Crystal record: TiAlGa2O6 (R3)

This crystal was derived from VAl3O6 (R3; itself made from Al2O3 by substitution) by replacing V by Ti, then replacing 66.7% of the Al by Ga in an ordered pattern.

Structure relaxed by PBEsol in the program Quantum ESPRESSO. Also run on that structure: r2SCAN (VASP). Relaxed separately: the machine-learned potential MACE-MPA-0.

Computing times, on virtual CPUs of a shared server
Method | k-points | One run
PBEsol (Quantum ESPRESSO) | 8×8×8 | 2.9 min on 16 CPUs
r2SCAN (VASP) | 8×8×8 | not given
MACE-MPA-0 | n/a | under 1 s on 1 CPU
One run is the wall time to compute the 10-atom cell from scratch, at fixed geometry with those k-points, plus any analysis of its bands, orbitals and charges, which differs between methods.

The density of states is a broadened average over interpolated bands, and can be 20% or more from the value at the Fermi level itself. PBEsol often misses the gap of magnetic compounds like this one. The spins were started parallel, and another order may lie lower.

Property | PBEsol | MACE-MPA-0 | r2SCAN
Formation energy (eV/atom) | −2.408 | −2.499 | n/a
Spin moment per atom (μB) | 0.10 | n/a | 0.10
Volume per atom (Å³) | 9.69 | 9.90 | n/a
Bulk modulus (GPa) | n/a | 191 | n/a
Density of states within 0.4 eV of E_F (states/eV per atom) | 0.34 | n/a | 0.27

It has no band gap in PBEsol, and the states at the Fermi level are mainly Ti d.

At 0 K, MACE-MPA-0 finds no imaginary vibration in a supercell of 80 atoms. Its PBEsol energy of mixing from TiAl3O6 and TiGa3O6 in the R3 structure is +5 meV/atom.

The crystal is trigonal (R3). Its primitive cell in extended XYZ format, in Å:
10
Lattice="2.4962 1.4412 4.491 -2.4962 1.4412 4.491 0 -2.8824 4.491" pbc="T T T"
O -1.66 0.123 7.859
O -0.741 1.601 5.556
O 0.724 -1.499 7.859
O 0.936 1.376 7.859
O -1.016 -1.442 5.556
O 1.757 -0.159 5.556
Ga 0 0 4.794
Ga 0 0 11.585
Al 0 0 8.765
Ti 0 0 1.973